Relaxed structures: Bi2Te3

In Bi2Te3, a fraction x of the Te atoms was replaced by Se. Every composition used one cell of 10 atoms with 6 of these sites, and the atoms and the lattice relaxed.

Bi2Te3 (R-3m), relaxed in PBE+D3(BJ):
{"group": "R-3m", "cell": {"a": 4.39, "c": 30.25}, "sites": [["Bi", "6c", 0, 0, 0.3999], ["Te", "3a", 0, 0, 0], ["Te", "6c", 0, 0, 0.2096]]}

Bi4Te5Se (R3m), relaxed in PBE+D3(BJ):
{"group": "R3m", "cell": {"a": 4.351, "c": 59.772}, "sites": [["Bi", "3a", 0, 0, 0.2023], ["Bi", "3a", 0, 0, 0.297], ["Bi", "3a", 0, 0, 0.6984], ["Bi", "3a", 0, 0, 0.8008], ["Se", "3a", 0, 0, 0.6057], ["Te", "3a", 0, 0, 0.1048], ["Te", "3a", 0, 0, 0.3944], ["Te", "3a", 0, 0, 0.5011], ["Te", "3a", 0, 0, 0.898], ["Te", "3a", 0, 0, 0.9975]]}

Bi4Te3Se3 (R-3m), relaxed in PBE+D3(BJ):
{"group": "R-3m", "cell": {"a": 4.271, "c": 58.451}, "sites": [["Bi", "6c", 0, 0, 0.2022], ["Bi", "6c", 0, 0, 0.3017], ["Se", "3a", 0, 0, 0], ["Se", "6c", 0, 0, 0.1053], ["Te", "3b", 0, 0, 0.5], ["Te", "6c", 0, 0, 0.3953]]}

Bi4TeSe5 (R3m), relaxed in PBE+D3(BJ):
{"group": "R3m", "cell": {"a": 4.19, "c": 57.133}, "sites": [["Bi", "3a", 0, 0, 0.202], ["Bi", "3a", 0, 0, 0.2988], ["Bi", "3a", 0, 0, 0.6982], ["Bi", "3a", 0, 0, 0.8025], ["Se", "3a", 0, 0, 0.3922], ["Se", "3a", 0, 0, 0.5024], ["Se", "3a", 0, 0, 0.6051], ["Se", "3a", 0, 0, 0.8957], ["Se", "3a", 0, 0, 0.9989], ["Te", "3a", 0, 0, 0.1041]]}
